Relaxed structures: LuFe2Si2

One point defect at a time was put into LuFe2Si2: Si vacancy; Fe vacancy. The perfect cell has 25 atoms. Its lattice was held, and the atoms relaxed.

LuFe2Si2 (I4/mmm), relaxed in r2SCAN:
{"group": "I4/mmm", "cell": {"a": 3.906, "c": 9.314}, "sites": [["Fe", "4d", 0, 0.5, 0.25], ["Lu", "2a", 0, 0, 0], ["Si", "4e", 0, 0, 0.3662]]}

A neutral Si vacancy in LuFe2Si2 (I4/mmm), 25-atom cell, spin-polarized, relaxed in r2SCAN (doubtful):
{"group": "I4", "cell": {"a": 8.734, "c": 9.314}, "sites": [["Fe", "4b", 0, 0.5, 0.4496], ["Fe", "8c", 0.0902, 0.1766, 0.938], ["Fe", "8c", 0.0963, 0.2005, 0.4553], ["Lu", "2a", 0, 0, 0.2074], ["Lu", "8c", 0.102, 0.6954, 0.6977], ["Si", "2a", 0, 0, 0.5796], ["Si", "8c", 0.0999, 0.6998, 0.0732], ["Si", "8c", 0.104, 0.7019, 0.3315]]}

A neutral Si vacancy in LuFe2Si2 (I4/mmm), 25-atom cell, spin-polarized, relaxed in PBEsol:
{"group": "I4", "cell": {"a": 8.645, "c": 9.369}, "sites": [["Fe", "4b", 0, 0.5, 0.4504], ["Fe", "8c", 0.088, 0.1745, 0.9398], ["Fe", "8c", 0.0985, 0.2007, 0.4536], ["Lu", "2a", 0, 0, 0.2084], ["Lu", "8c", 0.1025, 0.6954, 0.6967], ["Si", "2a", 0, 0, 0.5764], ["Si", "8c", 0.0999, 0.6992, 0.0715], ["Si", "8c", 0.1045, 0.6993, 0.3342]]}

A neutral Fe vacancy in LuFe2Si2 (I4/mmm), 25-atom cell, spin-polarized, relaxed in r2SCAN (doubtful):
{"group": "I-4", "cell": {"a": 8.734, "c": 9.314}, "sites": [["Fe", "2c", 0, 0.5, 0.25], ["Fe", "8g", 0.1042, 0.1925, 0.7544], ["Fe", "8g", 0.1071, 0.2004, 0.2487], ["Lu", "2a", 0, 0, 0], ["Lu", "8g", 0.101, 0.702, 0.5019], ["Si", "4e", 0, 0, 0.3704], ["Si", "8g", 0.0914, 0.6803, 0.8504], ["Si", "8g", 0.0946, 0.6959, 0.1217]]}

A neutral Fe vacancy in LuFe2Si2 (I4/mmm), 25-atom cell, spin-polarized, relaxed in PBEsol:
{"group": "I-4", "cell": {"a": 8.645, "c": 9.369}, "sites": [["Fe", "2c", 0, 0.5, 0.25], ["Fe", "8g", 0.1049, 0.2023, 0.2492], ["Fe", "8g", 0.1057, 0.1919, 0.7541], ["Lu", "2a", 0, 0, 0], ["Lu", "8g", 0.1012, 0.7026, 0.5021], ["Si", "4e", 0, 0, 0.3693], ["Si", "8g", 0.0922, 0.6835, 0.8508], ["Si", "8g", 0.0947, 0.6952, 0.1223]]}
